Ir4Pd3Au3 (Pmmm)

Ir4Pd3Au3 was derived from Ir2Pd3 (Immm; itself made from Pd by substitution) by making a 1 + 1 superlattice of Pd and Au (010) planes.

How was it computed?
We optimised the atoms and lattice with plane-wave PBEsol in VASP, keeping the symmetry. For comparison we relaxed it with the machine-learned potential MACE-MPA-0.

Computing times, on virtual CPUs of a shared server
Method | k-points | One run
PBEsol (VASP) | 12×8×2 | not given
r2SCAN (Quantum ESPRESSO) | 12×8×2 | 8.9 min on 16 CPUs
MACE-MPA-0 | n/a | under 1 s on 1 CPU
One run is the wall time to compute the 10-atom cell from scratch, at fixed geometry with those k-points, plus any analysis of its bands, orbitals and charges, which differs between methods.

The density of states is a broadened average over interpolated bands, and can be 20% or more from the value at the Fermi level itself.

Where are the atoms?
Orthorhombic, Pmmm (No. 47), with a = 2.762 Å, b = 3.923 Å, c = 13.864 Å
Au 2q (0, 0, 0.2044), 1a (0, 0, 0)
Pd 2t (1/2, 1/2, 0.3057), 1h (1/2, 1/2, 1/2)
Ir 2q (0, 0, 0.4072), 2t (1/2, 1/2, 0.0983)

What does the calculation predict?
Property | PBEsol | MACE-MPA-0
Formation energy (eV/atom) | 0.287 | 0.297
Volume per atom (Å³) | 15.02 | 15.59
Bulk modulus (GPa) | n/a | 208
Density of states within 0.4 eV of E_F (states/eV per atom) | 1.29 | n/a

It has no band gap in PBEsol, and the states at the Fermi level are mainly Ir d and Pd d.

What is known of its stability?
At 0 K, MACE-MPA-0 finds no imaginary vibration in a supercell of 80 atoms. In PBEsol it is unstable against its elements.